Relaxed structures: PtTeSe4

The amount of Li in a sheet of PtTeSe4 was varied, by putting it in place of one Pt atom in cells of 48 and 24 atoms. In each cell the atoms and the in-plane lattice relaxed.

A sheet of PtTeSe4, relaxed in r2SCAN+SOC (our DFT code):
6
Lattice="3.805 0 0 0 6.5986 0 0 0 16.127" pbc="T T F"
Se 0 1.984 6.487
Se 1.902 5.715 6.632
Pt 0 0 8.063
Te 1.902 3.299 8.063
Se 1.902 0.884 9.495
Se 0 4.615 9.64

A sheet of PtTeSe4, relaxed in HSE06 (VASP):
6
Lattice="3.7802 0 0 0 6.5086 0 0 0 16.127" pbc="T T F"
Se 0 1.972 6.496
Se 1.89 5.636 6.638
Pt 0 0 8.063
Te 1.89 3.254 8.063
Se 1.89 0.872 9.489
Se 0 4.536 9.631

Li substituting for Pt in a sheet of PtTeSe4, 12.5% Li, relaxed in r2SCAN (our DFT code):
48
Lattice="7.5682 -13.2505 0 7.5682 13.2505 0 0 0 16.127" pbc="T T F"
Se 7.568 -11.085 6.188
Se 3.728 1.782 6.3
Se 7.568 1.764 6.275
Se 11.408 1.782 6.3
Se 5.667 5.962 6.509
Se 9.469 5.962 6.509
Se 5.679 -7.38 6.575
Se 9.458 -7.38 6.575
Se 3.854 -4.494 6.743
Se 11.283 -4.494 6.743
Se 2.049 -1.144 6.687
Se 13.087 -1.144 6.687
Se 7.568 8.813 6.695
Se 7.568 -4.512 6.804
Se 5.699 -1.124 6.782
Se 9.437 -1.124 6.782
Te 5.662 3.319 7.728
Te 9.474 3.319 7.728
Te 1.86 3.191 7.798
Te 13.277 3.191 7.798
Pt 7.568 6.681 8.022
Pt 7.568 -6.681 8.105
Pt 3.784 -6.625 8.063
Li 0 0 8.063
Pt 3.806 0 8.063
Pt 7.568 0 8.063
Pt 11.33 0 8.063
Pt 3.784 6.625 8.063
Te 1.86 -3.191 8.329
Te 13.277 -3.191 8.329
Te 5.662 -3.319 8.399
Te 9.474 -3.319 8.399
Se 5.699 1.124 9.345
Se 9.437 1.124 9.345
Se 7.568 4.512 9.323
Se 7.568 -8.813 9.432
Se 2.049 1.144 9.44
Se 13.087 1.144 9.44
Se 3.854 4.494 9.384
Se 11.283 4.494 9.384
Se 5.667 -5.962 9.618
Se 9.469 -5.962 9.618
Se 5.679 7.38 9.552
Se 9.458 7.38 9.552
Se 3.728 -1.782 9.827
Se 11.408 -1.782 9.827
Se 7.568 -1.764 9.852
Se 7.568 11.085 9.939

Li substituting for Pt in a sheet of PtTeSe4, 12.5% Li, relaxed in PBEsol (our DFT code):
48
Lattice="7.5186 -13.0283 0 7.5186 13.0283 0 0 0 16.127" pbc="T T F"
Se 7.519 -10.916 6.206
Se 3.711 1.766 6.309
Se 7.519 1.751 6.289
Se 11.326 1.766 6.309
Se 5.628 5.87 6.514
Se 9.409 5.87 6.514
Se 5.643 -7.256 6.586
Se 9.394 -7.256 6.586
Se 3.813 -4.415 6.714
Se 11.224 -4.415 6.714
Se 2.031 -1.088 6.663
Se 13.006 -1.088 6.663
Se 7.519 8.665 6.661
Se 7.519 -4.445 6.77
Se 5.658 -1.084 6.763
Se 9.379 -1.084 6.763
Te 5.625 3.266 7.747
Te 9.413 3.266 7.747
Te 1.845 3.144 7.823
Te 13.192 3.144 7.823
Pt 7.519 6.569 8.019
Pt 7.519 -6.569 8.108
Pt 3.759 -6.514 8.063
Li 0 0 8.063
Pt 3.784 0 8.063
Pt 7.519 0 8.063
Pt 11.253 0 8.063
Pt 3.759 6.514 8.063
Te 1.845 -3.144 8.304
Te 13.192 -3.144 8.304
Te 5.625 -3.266 8.38
Te 9.413 -3.266 8.38
Se 5.658 1.084 9.364
Se 9.379 1.084 9.364
Se 3.813 4.415 9.413
Se 7.519 4.445 9.357
Se 11.224 4.415 9.413
Se 7.519 -8.665 9.466
Se 2.031 1.088 9.464
Se 13.006 1.088 9.464
Se 5.643 7.256 9.541
Se 9.394 7.256 9.541
Se 5.628 -5.87 9.613
Se 9.409 -5.87 9.613
Se 3.711 -1.766 9.818
Se 7.519 -1.751 9.838
Se 11.326 -1.766 9.818
Se 7.519 10.916 9.921

Li substituting for Pt in a sheet of PtTeSe4, 12.5% Li, relaxed in HSE06 (VASP):
48
Lattice="7.5089 -13.1342 0 7.5089 13.1342 0 0 0 16.127" pbc="T T F"
Se 7.509 -11.013 6.216
Se 7.509 1.743 6.269
Se 3.639 1.766 6.303
Se 11.379 1.766 6.303
Se 5.625 5.916 6.51
Se 9.392 5.916 6.51
Se 5.631 -7.293 6.573
Se 9.387 -7.293 6.573
Se 2.028 -1.15 6.698
Se 12.99 -1.15 6.698
Se 7.509 8.719 6.69
Se 3.835 -4.45 6.755
Se 11.183 -4.45 6.755
Se 7.509 -4.449 6.835
Se 5.649 -1.122 6.802
Se 9.368 -1.122 6.802
Te 5.617 3.286 7.717
Te 9.401 3.286 7.717
Te 1.84 3.173 7.802
Te 13.177 3.173 7.802
Pt 7.509 6.616 8.02
Pt 3.754 -6.567 8.063
Pt 7.509 -6.616 8.107
Li 0 0 8.063
Pt 3.761 0 8.063
Pt 7.509 0 8.063
Pt 11.256 0 8.063
Pt 3.754 6.567 8.063
Te 1.84 -3.173 8.325
Te 13.177 -3.173 8.325
Te 5.617 -3.286 8.41
Te 9.401 -3.286 8.41
Se 5.649 1.122 9.325
Se 9.368 1.122 9.325
Se 7.509 4.449 9.292
Se 7.509 -8.719 9.437
Se 2.028 1.15 9.429
Se 12.99 1.15 9.429
Se 3.835 4.45 9.372
Se 11.183 4.45 9.372
Se 5.625 -5.916 9.617
Se 9.392 -5.916 9.617
Se 5.631 7.293 9.554
Se 9.387 7.293 9.554
Se 3.639 -1.766 9.824
Se 11.379 -1.766 9.824
Se 7.509 -1.743 9.858
Se 7.509 11.013 9.911

Li substituting for Pt in a sheet of PtTeSe4, 25% Li, relaxed in r2SCAN (our DFT code):
24
Lattice="7.5595 6.5541 0 -7.5595 6.5541 0 0 0 16.127" pbc="T T F"
Se 0 2.215 6.371
Se -3.767 8.505 6.507
Se 3.767 8.505 6.507
Se -5.504 5.509 6.57
Se 5.504 5.509 6.57
Se -1.889 5.686 6.621
Se 1.889 5.686 6.621
Se 0 8.573 6.558
Te -1.87 3.168 8.011
Te 1.87 3.168 8.011
Li 0 0 8.063
Pt -3.744 6.554 8.063
Pt 0 6.554 8.063
Pt 3.744 6.554 8.063
Te -1.87 9.94 8.116
Te 1.87 9.94 8.116
Se -1.889 7.422 9.506
Se 1.889 7.422 9.506
Se 0 4.535 9.569
Se -3.767 4.603 9.62
Se 3.767 4.603 9.62
Se -5.504 7.599 9.557
Se 5.504 7.599 9.557
Se 0 10.893 9.756

Li substituting for Pt in a sheet of PtTeSe4, 25% Li, relaxed in PBEsol (our DFT code):
24
Lattice="7.5024 6.4422 0 -7.5024 6.4422 0 0 0 16.127" pbc="T T F"
Se 0 2.142 6.362
Se -3.711 8.368 6.5
Se 3.711 8.368 6.5
Se -5.475 5.452 6.565
Se 5.475 5.452 6.565
Se -1.877 5.596 6.618
Se 1.877 5.596 6.618
Se 0 8.434 6.558
Te -1.854 3.117 8.004
Te 1.854 3.117 8.004
Li 0 0 8.063
Pt -3.72 6.442 8.063
Pt 0 6.442 8.063
Pt 3.72 6.442 8.063
Te -1.854 9.768 8.123
Te 1.854 9.768 8.123
Se -1.877 7.288 9.509
Se 1.877 7.288 9.509
Se -3.711 4.516 9.627
Se 0 4.451 9.569
Se 3.711 4.516 9.627
Se -5.475 7.433 9.562
Se 5.475 7.433 9.562
Se 0 10.743 9.765

Li substituting for Pt in a sheet of PtTeSe4, 25% Li, relaxed in r2SCAN+SOC (our DFT code):
24
Lattice="7.5663 6.563 0 -7.5663 6.563 0 0 0 16.127" pbc="T T F"
Se 0 2.211 6.371
Se -3.769 8.516 6.51
Se 3.769 8.516 6.51
Se -5.504 5.518 6.572
Se 5.504 5.518 6.572
Se -1.888 5.696 6.622
Se 1.888 5.696 6.622
Se 0 8.581 6.556
Te -1.87 3.171 8.011
Te 1.87 3.171 8.011
Li 0 0 8.063
Pt -3.746 6.563 8.063
Pt 0 6.563 8.063
Pt 3.746 6.563 8.063
Te -1.87 9.955 8.116
Te 1.87 9.955 8.116
Se -1.888 7.43 9.505
Se 1.888 7.43 9.505
Se 0 4.545 9.571
Se -3.769 4.609 9.617
Se 3.769 4.609 9.617
Se -5.504 7.608 9.555
Se 5.504 7.608 9.555
Se 0 10.914 9.756

Li substituting for Pt in a sheet of PtTeSe4, 25% Li, relaxed in HSE06 (VASP):
24
Lattice="7.4813 6.5155 0 -7.4813 6.5155 0 0 0 16.127" pbc="T T F"
Se 0 2.22 6.376
Se -3.739 8.452 6.515
Se 3.739 8.452 6.515
Se -5.456 5.463 6.585
Se 5.456 5.463 6.585
Se -1.871 5.662 6.622
Se 1.871 5.662 6.622
Se 0 8.51 6.562
Te -1.85 3.156 8.005
Te 1.85 3.156 8.005
Li 0 0 8.063
Pt -3.712 6.515 8.063
Pt 0 6.515 8.063
Pt 3.712 6.515 8.063
Te -1.85 9.875 8.122
Te 1.85 9.875 8.122
Se -1.871 7.369 9.505
Se 1.871 7.369 9.505
Se -5.456 7.567 9.542
Se 5.456 7.567 9.542
Se 0 4.521 9.565
Se -3.739 4.579 9.612
Se 3.739 4.579 9.612
Se 0 10.811 9.751
